Relaxed structures: Ni6Sn7Bi

In Ni6Sn7Bi, one Sn atom in 14 (site 5 of 7) was replaced by Ga or Pb. All runs used one cell of 28 atoms, in which the atoms and the lattice relaxed.

Ni6Sn7Bi (Pm), relaxed in r2SCAN:
{"group": "Pm", "cell": {"a": 5.237, "b": 4.081, "c": 12.055, "beta": 100.21}, "sites": [["Bi", "1a", 0.2523, 0, 0.5704], ["Ni", "1a", 0.1178, 0, 0.7883], ["Ni", "1a", 0.8845, 0, 0.2157], ["Ni", "1a", 0.9996, 0, 0.0013], ["Ni", "1b", 0.3787, 0.5, 0.7222], ["Ni", "1b", 0.5117, 0.5, 0.4975], ["Ni", "1b", 0.6245, 0.5, 0.2804], ["Sn", "1a", 0.3625, 0, 0.1699], ["Sn", "1a", 0.6393, 0, 0.8315], ["Sn", "1a", 0.7307, 0, 0.4195], ["Sn", "1b", 0.147, 0.5, 0.3237], ["Sn", "1b", 0.2378, 0.5, 0.9297], ["Sn", "1b", 0.7608, 0.5, 0.0724], ["Sn", "1b", 0.8527, 0.5, 0.6776]]}

Ni6Sn7Bi (Pm), relaxed in PBEsol:
{"group": "Pm", "cell": {"a": 5.219, "b": 4.058, "c": 11.963, "beta": 100.03}, "sites": [["Bi", "1a", 0.2529, 0, 0.5704], ["Ni", "1a", 0.1175, 0, 0.7879], ["Ni", "1a", 0.8847, 0, 0.2159], ["Ni", "1a", 0.9996, 0, 0.0012], ["Ni", "1b", 0.38, 0.5, 0.7225], ["Ni", "1b", 0.5118, 0.5, 0.4976], ["Ni", "1b", 0.6233, 0.5, 0.28], ["Sn", "1a", 0.3629, 0, 0.1691], ["Sn", "1a", 0.6388, 0, 0.8322], ["Sn", "1a", 0.73, 0, 0.4199], ["Sn", "1b", 0.1458, 0.5, 0.3251], ["Sn", "1b", 0.2372, 0.5, 0.9298], ["Sn", "1b", 0.7616, 0.5, 0.0723], ["Sn", "1b", 0.8539, 0.5, 0.6764]]}

Ni6Sn7Bi (Pm), relaxed in r2SCAN+SOC:
{"group": "Pm", "cell": {"a": 5.239, "b": 4.076, "c": 12.076, "beta": 100.34}, "sites": [["Bi", "1a", 0.2531, 0, 0.57], ["Ni", "1a", 0.1173, 0, 0.7887], ["Ni", "1a", 0.8846, 0, 0.2157], ["Ni", "1a", 0.9992, 0, 0.0014], ["Ni", "1b", 0.3777, 0.5, 0.7229], ["Ni", "1b", 0.5128, 0.5, 0.497], ["Ni", "1b", 0.6251, 0.5, 0.2803], ["Sn", "1a", 0.3625, 0, 0.1698], ["Sn", "1a", 0.6391, 0, 0.8315], ["Sn", "1a", 0.7313, 0, 0.4192], ["Sn", "1b", 0.1477, 0.5, 0.3232], ["Sn", "1b", 0.2373, 0.5, 0.9299], ["Sn", "1b", 0.7605, 0.5, 0.0724], ["Sn", "1b", 0.8519, 0.5, 0.6779]]}

Ni6Sn7Bi (Pm), relaxed in HSE06:
{"group": "Pm", "cell": {"a": 5.214, "b": 4.059, "c": 12.048, "beta": 100.28}, "sites": [["Bi", "1a", 0.2522, 0, 0.5706], ["Ni", "1a", 0.1177, 0, 0.7881], ["Ni", "1a", 0.8848, 0, 0.2157], ["Ni", "1a", 0.9999, 0, 0.0012], ["Ni", "1b", 0.3798, 0.5, 0.7204], ["Ni", "1b", 0.5104, 0.5, 0.4983], ["Ni", "1b", 0.6239, 0.5, 0.2814], ["Sn", "1a", 0.3626, 0, 0.1695], ["Sn", "1a", 0.6393, 0, 0.8318], ["Sn", "1a", 0.7301, 0, 0.4198], ["Sn", "1b", 0.1468, 0.5, 0.3244], ["Sn", "1b", 0.2376, 0.5, 0.9289], ["Sn", "1b", 0.7614, 0.5, 0.0729], ["Sn", "1b", 0.8535, 0.5, 0.6771]]}

Ni6Sn7Bi (Pm), relaxed in HSE12:
{"group": "Pm", "cell": {"a": 5.197, "b": 4.046, "c": 12.028, "beta": 100.32}, "sites": [["Bi", "1a", 0.2521, 0, 0.5706], ["Ni", "1a", 0, 0, 0.0012], ["Ni", "1a", 0.1178, 0, 0.7881], ["Ni", "1a", 0.8846, 0, 0.2155], ["Ni", "1b", 0.3792, 0.5, 0.7196], ["Ni", "1b", 0.5099, 0.5, 0.4984], ["Ni", "1b", 0.6245, 0.5, 0.2821], ["Sn", "1a", 0.3627, 0, 0.1696], ["Sn", "1a", 0.6393, 0, 0.8317], ["Sn", "1a", 0.7305, 0, 0.4199], ["Sn", "1b", 0.1472, 0.5, 0.3241], ["Sn", "1b", 0.2377, 0.5, 0.9286], ["Sn", "1b", 0.7613, 0.5, 0.073], ["Sn", "1b", 0.8532, 0.5, 0.6773]]}

Ga substituting for Sn (site 5 of 7) in Ni6Sn7Bi (Pm), 1 in 14, relaxed in r2SCAN:
28
Lattice="-5.2189 4.0589 0.0063 -5.2189 -4.0589 0.0063 3.166 0 11.8112" pbc="T T T"
Sn -6.667 -2.029 0.803
Sn -6.562 2.029 0.85
Sn -8.866 -0.02 1.979
Sn -3.647 0.02 1.973
Ni -6.239 0 2.548
Ni -1.02 0 2.542
Ni -2.517 -2.029 3.297
Ni -2.514 2.029 3.317
Sn -5.096 -2.029 3.799
Sn -5.097 2.029 3.841
Sn -7.478 -0.002 4.965
Sn -2.259 0.002 4.959
Ni -3.569 -2.029 5.876
Ni -3.567 2.029 5.91
Bi -5.086 -0.011 6.76
Bi 0.133 0.011 6.754
Sn -2.174 -2.029 8.026
Sn -2.178 2.029 8.063
Ni -4.741 2.029 8.542
Ni -4.751 -2.029 8.587
Ni -1.018 0.018 9.349
Ni -6.236 -0.018 9.355
Sn -3.629 -0.032 9.876
Sn 1.589 0.032 9.87
Ga -0.761 2.029 10.894
Sn -0.651 -2.029 11.002
Ni -2.017 0.033 11.805
Ni -2.017 4.026 11.805

Ga substituting for Sn (site 5 of 7) in Ni6Sn7Bi (Pm), 1 in 14, relaxed in PBEsol:
28
Lattice="-5.1992 4.0383 -0.0049 -5.1992 -4.0383 -0.0049 3.1795 0 11.741" pbc="T T T"
Sn -6.629 -2.019 0.78
Sn -6.535 2.019 0.83
Sn -8.824 -0.022 1.938
Sn -3.625 0.022 1.943
Ni -6.209 -0.001 2.517
Ni -1.01 0.001 2.522
Ni -2.504 -2.019 3.265
Ni -2.501 2.019 3.286
Sn -5.075 -2.019 3.778
Sn -5.078 2.019 3.821
Sn -7.442 -0.004 4.92
Sn -2.243 0.004 4.925
Ni -3.539 -2.019 5.829
Ni -3.544 2.019 5.866
Bi -5.047 -0.016 6.707
Bi 0.152 0.016 6.712
Sn -2.142 -2.019 7.955
Sn -2.149 2.019 7.99
Ni -4.711 -2.019 8.529
Ni -4.702 2.019 8.479
Ni -6.195 -0.017 9.276
Ni -0.996 0.017 9.281
Sn -3.6 -0.032 9.813
Sn 1.599 0.032 9.818
Ga -0.742 2.019 10.821
Sn -0.629 -2.019 10.93
Ni -1.982 0.035 11.722
Ni -1.982 4.003 11.722

Ga substituting for Sn (site 5 of 7) in Ni6Sn7Bi (Pm), 1 in 14, relaxed in HSE06:
28
Lattice="-5.2021 4.0377 0.012 -5.2021 -4.0377 0.012 3.1429 0 11.7954" pbc="T T T"
Sn -6.629 -2.019 0.828
Sn -6.544 2.019 0.863
Sn -8.838 -0.023 1.98
Sn -3.636 0.023 1.968
Ni -1.018 -0.001 2.543
Ni -6.22 0.001 2.555
Ni -2.519 -2.019 3.309
Ni -2.519 2.019 3.331
Sn -5.088 -2.019 3.809
Sn -5.088 2.019 3.849
Sn -7.46 -0.002 4.973
Sn -2.258 0.002 4.961
Ni -3.574 -2.019 5.88
Ni -3.57 2.019 5.915
Bi -5.076 -0.01 6.764
Bi 0.126 0.01 6.752
Sn -2.17 -2.019 8.009
Sn -2.175 2.019 8.05
Ni -4.726 2.019 8.522
Ni -4.727 -2.019 8.55
Ni -6.225 -0.016 9.341
Ni -1.023 0.016 9.329
Sn -3.629 -0.039 9.874
Sn 1.573 0.039 9.862
Ga -0.786 2.019 10.876
Sn -0.66 -2.019 10.98
Ni -2.027 0.027 11.798
Ni -2.027 4.011 11.798

Ga substituting for Sn (site 5 of 7) in Ni6Sn7Bi (Pm), 1 in 14, relaxed in HSE12:
28
Lattice="-5.1863 4.0274 0.0142 -5.1863 -4.0274 0.0142 3.1284 0 11.7682" pbc="T T T"
Sn -6.602 -2.014 0.835
Sn -6.525 2.014 0.866
Sn -8.812 -0.024 1.981
Sn -3.625 0.024 1.967
Ni -1.017 -0.001 2.538
Ni -6.203 0.001 2.552
Ni -2.51 -2.014 3.312
Ni -2.512 2.014 3.332
Sn -5.072 -2.014 3.801
Sn -5.074 2.014 3.841
Sn -7.44 -0.004 4.967
Sn -2.253 0.004 4.952
Ni -3.567 -2.014 5.87
Ni -3.568 2.014 5.908
Bi -5.067 -0.012 6.749
Bi 0.12 0.012 6.734
Sn -2.166 -2.014 7.992
Sn -2.173 2.014 8.036
Ni -4.715 -2.014 8.519
Ni -4.717 2.014 8.494
Ni -6.208 -0.017 9.324
Ni -1.022 0.017 9.31
Sn 1.564 0.042 9.838
Sn -3.622 -0.042 9.853
Ga -0.794 2.014 10.849
Sn -0.659 -2.014 10.952
Ni -7.213 -0.025 11.788
Ni -2.027 0.025 11.774

Pb substituting for Sn (site 5 of 7) in Ni6Sn7Bi (Pm), 1 in 14, relaxed in r2SCAN:
28
Lattice="-5.2441 4.089 0.0316 -5.2441 -4.089 0.0316 3.1245 0 11.9022" pbc="T T T"
Ni -0.042 0.038 0.037
Ni -5.286 -0.038 0.069
Sn -6.68 2.045 0.914
Sn -6.614 -2.045 0.972
Sn -8.963 0.014 2.094
Sn -3.719 -0.014 2.063
Ni -6.316 0.007 2.632
Ni -1.072 -0.007 2.601
Ni -2.569 -2.045 3.364
Ni -2.577 2.045 3.354
Sn -5.167 -2.045 3.911
Sn -5.161 2.045 3.892
Sn -7.545 -0.001 5.046
Sn -2.301 0.001 5.014
Ni -3.61 -2.045 5.947
Ni -3.606 2.045 5.944
Bi -5.119 0.008 6.821
Bi 0.125 -0.008 6.789
Sn -2.203 -2.045 8.074
Sn -2.197 2.045 8.081
Ni -4.77 -2.045 8.583
Ni -4.773 2.045 8.635
Ni -6.291 0.027 9.393
Ni -1.047 -0.027 9.362
Sn -3.637 -0.001 9.914
Sn 1.607 0.001 9.883
Sn -0.729 -2.045 11.071
Pb -0.71 2.045 11.124

Pb substituting for Sn (site 5 of 7) in Ni6Sn7Bi (Pm), 1 in 14, relaxed in PBEsol:
28
Lattice="-5.2274 4.0659 0.0199 -5.2274 -4.0659 0.0199 3.1406 0 11.8224" pbc="T T T"
Ni -0.04 0.036 0.034
Ni -5.268 -0.036 0.054
Sn -6.589 -2.033 0.947
Sn -6.648 2.033 0.888
Sn -8.925 0.014 2.048
Sn -3.698 -0.014 2.028
Ni -6.288 0.007 2.601
Ni -1.061 -0.007 2.581
Ni -2.558 -2.033 3.328
Ni -2.566 2.033 3.32
Sn -5.151 -2.033 3.887
Sn -5.145 2.033 3.869
Sn -7.515 0 4.997
Sn -2.288 0 4.977
Ni -3.586 -2.033 5.898
Ni -3.581 2.033 5.894
Bi 0.141 -0.008 6.74
Bi -5.087 0.008 6.76
Sn -2.17 -2.033 7.996
Sn -2.165 2.033 8.005
Ni -4.733 -2.033 8.517
Ni -4.734 2.033 8.565
Ni -6.253 0.025 9.309
Ni -1.025 -0.025 9.289
Sn -3.61 -0.001 9.843
Sn 1.617 0.001 9.823
Sn -0.706 -2.033 10.991
Pb -0.684 2.033 11.042

Pb substituting for Sn (site 5 of 7) in Ni6Sn7Bi (Pm), 1 in 14, relaxed in r2SCAN+SOC:
28
Lattice="-5.2472 4.0834 0.0374 -5.2472 -4.0834 0.0374 3.1133 0 11.9116" pbc="T T T"
Ni -0.042 0.035 0.038
Ni -5.29 -0.035 0.075
Sn -6.686 2.042 0.922
Sn -6.622 -2.042 0.974
Sn -8.97 0.014 2.106
Sn -3.723 -0.014 2.068
Ni -6.322 0.006 2.641
Ni -1.075 -0.006 2.603
Ni -2.571 -2.042 3.371
Ni -2.579 2.042 3.356
Sn -5.17 -2.042 3.915
Sn -5.165 2.042 3.896
Sn -2.305 0.002 5.019
Sn -7.552 -0.002 5.056
Ni -3.61 2.042 5.949
Ni -3.612 -2.042 5.953
Bi -5.126 0.007 6.83
Bi 0.121 -0.007 6.792
Sn -2.216 -2.042 8.089
Sn -2.212 2.042 8.095
Ni -4.787 -2.042 8.606
Ni -4.792 2.042 8.659
Ni -6.308 0.024 9.417
Ni -1.061 -0.024 9.38
Sn -3.651 0 9.93
Sn 1.596 0 9.893
Sn -0.745 -2.042 11.087
Pb -0.727 2.042 11.138

Pb substituting for Sn (site 5 of 7) in Ni6Sn7Bi (Pm), 1 in 14, relaxed in HSE06:
28
Lattice="-5.2217 4.0655 0.0368 -5.2217 -4.0655 0.0368 3.0993 0 11.8916" pbc="T T T"
Ni -0.037 0.035 0.034
Ni -5.259 -0.035 0.071
Sn -6.65 2.033 0.924
Sn -6.584 -2.033 0.982
Sn -8.925 0.012 2.097
Sn -3.703 -0.012 2.06
Ni -6.289 0.007 2.635
Ni -1.067 -0.007 2.598
Ni -2.567 -2.033 3.377
Ni -2.573 2.033 3.368
Sn -5.151 -2.033 3.92
Sn -5.145 2.033 3.904
Sn -2.301 -0.001 5.017
Sn -7.523 0.001 5.054
Ni -3.613 -2.033 5.956
Ni -3.604 2.033 5.953
Bi -5.106 0.008 6.824
Bi 0.116 -0.008 6.788
Sn -2.198 -2.033 8.065
Sn -2.189 2.033 8.071
Ni -4.751 -2.033 8.564
Ni -4.75 2.033 8.608
Ni -6.276 0.027 9.396
Ni -1.054 -0.027 9.359
Sn -3.633 0 9.916
Sn 1.589 0 9.879
Sn -0.738 -2.033 11.056
Pb -0.717 2.033 11.109

Pb substituting for Sn (site 5 of 7) in Ni6Sn7Bi (Pm), 1 in 14, relaxed in HSE12:
28
Lattice="-5.2049 4.0516 0.0401 -5.2049 -4.0516 0.0401 3.0816 0 11.869" pbc="T T T"
Ni -0.035 0.034 0.034
Ni -5.24 -0.034 0.074
Sn -6.631 2.026 0.929
Sn -6.564 -2.026 0.985
Sn -8.897 0.011 2.101
Sn -3.692 -0.011 2.061
Ni -6.271 0.008 2.631
Ni -1.066 -0.008 2.591
Ni -2.56 -2.026 3.38
Ni -2.563 2.026 3.372
Sn -5.135 -2.026 3.914
Sn -5.129 2.026 3.898
Sn -2.296 -0.001 5.012
Sn -7.501 0.001 5.052
Ni -3.598 2.026 5.947
Ni -3.61 -2.026 5.951
Bi -5.095 0.008 6.816
Bi 0.11 -0.008 6.775
Sn -2.198 -2.026 8.055
Sn -2.187 2.026 8.059
Ni -4.743 -2.026 8.545
Ni -4.742 2.026 8.586
Ni -1.056 -0.026 9.346
Ni -6.261 0.026 9.386
Sn -3.627 0.001 9.9
Sn 1.578 -0.001 9.86
Sn -0.742 -2.026 11.035
Pb -0.722 2.026 11.087
